Relaxed structures: TiNi9Sb2

One point defect at a time was put into TiNi9Sb2: Ti vacancy; Ni vacancy (site 3 of 4); Ti-on-Ni antisite (site 4 of 4). The perfect cell has 48 atoms. Its lattice was held, and the atoms relaxed.

A neutral Ti vacancy in TiNi9Sb2 (P4/mmm), 48-atom cell, relaxed in r2SCAN:
{"group": "I4/mmm", "cell": {"a": 7.323, "c": 21.803}, "sites": [["Ni", "8h", 0.2484, 0.2484, 0.5], ["Ni", "16m", 0.2498, 0.2498, 0.1662], ["Ni", "16n", 0, 0.2456, 0.0763], ["Ni", "16n", 0, 0.249, 0.4203], ["Ni", "16n", 0, 0.2515, 0.2496], ["Sb", "4e", 0, 0, 0.1629], ["Sb", "4e", 0, 0, 0.335], ["Sb", "8g", 0, 0.5, 0.1611], ["Ti", "2b", 0, 0, 0.5], ["Ti", "4c", 0, 0.5, 0]]}

A neutral Ti vacancy in TiNi9Sb2 (P4/mmm), 48-atom cell, relaxed in PBEsol:
{"group": "I4/mmm", "cell": {"a": 7.297, "c": 21.736}, "sites": [["Ni", "8h", 0.248, 0.248, 0.5], ["Ni", "16m", 0.2498, 0.2498, 0.1662], ["Ni", "16n", 0, 0.2453, 0.0762], ["Ni", "16n", 0, 0.249, 0.4203], ["Ni", "16n", 0, 0.2516, 0.2496], ["Sb", "4e", 0, 0, 0.1629], ["Sb", "4e", 0, 0, 0.3349], ["Sb", "8g", 0, 0.5, 0.1611], ["Ti", "2b", 0, 0, 0.5], ["Ti", "4c", 0, 0.5, 0]]}

A neutral Ni vacancy (site 3 of 4) in TiNi9Sb2 (P4/mmm), 48-atom cell, relaxed in r2SCAN:
{"group": "I4mm", "cell": {"a": 7.323, "c": 21.803}, "sites": [["Ni", "2a", 0, 0, 0.0839], ["Ni", "2a", 0, 0, 0.2509], ["Ni", "2a", 0, 0, 0.5836], ["Ni", "2a", 0, 0, 0.7506], ["Ni", "2a", 0, 0, 0.9152], ["Ni", "4b", 0, 0.5, 0.0861], ["Ni", "4b", 0, 0.5, 0.2493], ["Ni", "4b", 0, 0.5, 0.4153], ["Ni", "8d", 0, 0.2489, 0.6709], ["Ni", "8d", 0, 0.2495, 0.1708], ["Ni", "8d", 0, 0.2501, 0.9995], ["Ni", "8d", 0, 0.2503, 0.8296], ["Ni", "8d", 0, 0.2532, 0.5], ["Ni", "8d", 0, 0.2545, 0.3291], ["Sb", "8c", 0.2438, 0.2438, 0.4146], ["Sb", "8c", 0.25, 0.25, 0.585], ["Ti", "8c", 0.2498, 0.2498, 0.2503]]}

A neutral Ni vacancy (site 3 of 4) in TiNi9Sb2 (P4/mmm), 48-atom cell, relaxed in PBEsol:
{"group": "I4mm", "cell": {"a": 7.297, "c": 21.736}, "sites": [["Ni", "2a", 0, 0, 0.0839], ["Ni", "2a", 0, 0, 0.2507], ["Ni", "2a", 0, 0, 0.5838], ["Ni", "2a", 0, 0, 0.7506], ["Ni", "2a", 0, 0, 0.9151], ["Ni", "4b", 0, 0.5, 0.086], ["Ni", "4b", 0, 0.5, 0.2494], ["Ni", "4b", 0, 0.5, 0.4153], ["Ni", "8d", 0, 0.249, 0.6709], ["Ni", "8d", 0, 0.2496, 0.1709], ["Ni", "8d", 0, 0.2501, 0.9994], ["Ni", "8d", 0, 0.2503, 0.8296], ["Ni", "8d", 0, 0.253, 0.5002], ["Ni", "8d", 0, 0.2539, 0.3289], ["Sb", "8c", 0.2432, 0.2432, 0.4146], ["Sb", "8c", 0.2499, 0.2499, 0.0851], ["Ti", "8c", 0.2499, 0.2499, 0.2503]]}

A neutral Ti-on-Ni antisite (site 4 of 4) in TiNi9Sb2 (P4/mmm), 48-atom cell, relaxed in r2SCAN:
48
Lattice="0 7.3235 0 -7.3235 0 0 3.6617 3.6617 10.9014" pbc="T T T"
Ti -3.662 0.017 0.02
Ti -3.662 3.644 0.02
Ni -3.662 1.831 1.714
Ni -5.512 3.696 1.724
Ni -1.812 3.696 1.724
Ni -3.662 5.493 1.707
Ni 0 5.493 1.708
Ni -5.512 7.289 1.724
Ni -1.812 7.289 1.724
Ti 0 1.831 1.762
Ni -5.484 1.831 3.638
Ni -1.839 1.831 3.638
Sb -3.662 3.658 3.579
Ni -5.47 5.493 3.609
Ni -1.854 5.493 3.609
Sb -3.662 7.328 3.579
Sb 0 3.728 3.671
Sb 0 7.257 3.671
Ni 0 1.831 5.446
Ni -5.472 3.662 5.474
Ni -1.852 3.662 5.474
Ni -3.662 5.493 5.455
Ni 0 5.493 5.505
Ni -5.472 7.323 5.474
Ni -1.852 7.323 5.474
Ni -3.662 9.154 5.476
Sb -3.662 3.681 7.301
Sb 0 3.651 7.297
Ni -1.831 5.493 7.322
Ni 1.831 5.493 7.322
Sb -3.662 7.304 7.301
Sb 0 7.334 7.297
Ni -1.823 9.154 7.299
Ni 1.823 9.154 7.299
Ni -3.662 9.154 9.112
Ni -1.809 3.666 9.159
Ni 1.809 3.666 9.159
Ni -3.662 5.493 9.2
Ni 0 5.493 9.162
Ni -1.809 7.319 9.159
Ni 1.809 7.319 9.159
Ni 0 9.154 9.176
Ti -3.662 7.449 10.8
Ti -3.662 10.86 10.8
Ni -1.855 5.493 10.876
Ni 1.855 5.493 10.876
Ni -1.805 9.154 10.88
Ni 1.805 9.154 10.88

A neutral Ti-on-Ni antisite (site 4 of 4) in TiNi9Sb2 (P4/mmm), 48-atom cell, relaxed in PBEsol:
48
Lattice="0 7.2969 0 -7.2969 0 0 3.6485 3.6485 10.868" pbc="T T T"
Ti -3.648 0.016 0.018
Ti -3.648 3.633 0.018
Ni -3.648 1.824 1.708
Ni -5.485 3.682 1.717
Ni -1.812 3.682 1.717
Ni -3.648 5.473 1.702
Ni 0 5.473 1.703
Ni -5.485 7.264 1.717
Ni -1.812 7.264 1.717
Ti 0 1.824 1.756
Ni -5.46 1.824 3.627
Ni -1.837 1.824 3.627
Sb -3.648 3.645 3.569
Ni -5.452 5.473 3.598
Ni -1.845 5.473 3.598
Sb -3.648 7.3 3.569
Sb 0 3.709 3.651
Sb 0 7.237 3.651
Ni 0 1.824 5.428
Ni -3.648 5.473 5.439
Ni -5.454 3.649 5.456
Ni -1.843 3.649 5.456
Ni 0 5.473 5.48
Ni -5.454 7.296 5.456
Ni -1.843 7.296 5.456
Ni -3.648 9.121 5.461
Sb 0 3.64 7.275
Sb -3.648 3.666 7.28
Ni -1.824 5.473 7.298
Ni 1.824 5.473 7.298
Sb -3.648 7.279 7.28
Sb 0 7.306 7.275
Ni -1.816 9.121 7.277
Ni 1.816 9.121 7.277
Ni -1.804 3.652 9.133
Ni 1.804 3.652 9.133
Ni 0 5.473 9.134
Ni -1.804 7.293 9.133
Ni 1.804 7.293 9.133
Ni -3.648 9.121 9.091
Ni 0 9.121 9.147
Ni -3.648 5.473 9.172
Ni -1.843 5.473 10.844
Ni 1.843 5.473 10.844
Ti -3.648 7.413 10.776
Ni -1.8 9.121 10.847
Ni 1.8 9.121 10.847
Ti -3.648 10.829 10.776
